Computed properties of SrCaMn2O6 (Fm-3m)

SrCaMn2O6 was modelled from SrCaTi2O6 (Fm-3m; itself made from SrTiO3 by substitution) by replacing Ti by Mn.

How was it computed?
We optimised the atoms and lattice with plane-wave PBEsol in VASP, keeping the symmetry. For comparison we relaxed it with the machine-learned potential MACE-MPA-0.

Computing times, on virtual CPUs of a shared server
Method | k-points | One run
PBEsol (VASP) | 7×7×7 | 2.9 min on 1 CPU
MACE-MPA-0 | n/a | under 1 s on 1 CPU
One run is the wall time to compute the 10-atom cell from scratch, at fixed geometry with those k-points, plus any analysis of its bands, orbitals and charges, which differs between methods.

A machine-learned potential finds that this structure, once disturbed, distorts and gains at least 30 meV per atom. PBEsol often misses the gap of magnetic compounds like this one. The formation energy's elemental references include antiferromagnetic fcc Mn. Bulk SrCaMn2O6 was computed with parallel spins. At its relaxed geometry under PBEsol, the lower of two antiparallel starts ends about 180 meV per magnetic atom lower, so the moment, gap and stability given are not the ground state's.

Where are the atoms?
The crystal is cubic (Fm-3m). Its primitive cell in extended XYZ format, in Å:
10
Lattice="0 3.7568 3.7568 3.7568 0 3.7568 3.7568 3.7568 0" pbc="T T T"
O 1.878 0 1.878
O 1.878 1.878 0
O 0 1.878 1.878
O 1.878 3.757 1.878
O 1.878 1.878 3.757
O 3.757 1.878 1.878
Ca 0 0 0
Mn 1.878 1.878 1.878
Mn 5.635 5.635 5.635
Sr 3.757 3.757 3.757

What is known of its stability?
At 0 K, MACE-MPA-0 finds it unstable, with imaginary vibration at the zone centre (down to 188i cm⁻¹).

What does the calculation predict?
Property | Method and value
Formation energy (eV/atom) | PBEsol gives −2.337
Spin moment per atom (μB) | PBEsol gives 0.60
Volume per atom (Å³) | PBEsol gives 10.60, MACE-MPA-0 gives 11.32
Bulk modulus (GPa) | PBEsol gives 191, MACE-MPA-0 gives 133

It has no band gap in PBEsol, and the states at the Fermi level are mainly Mn d and O p.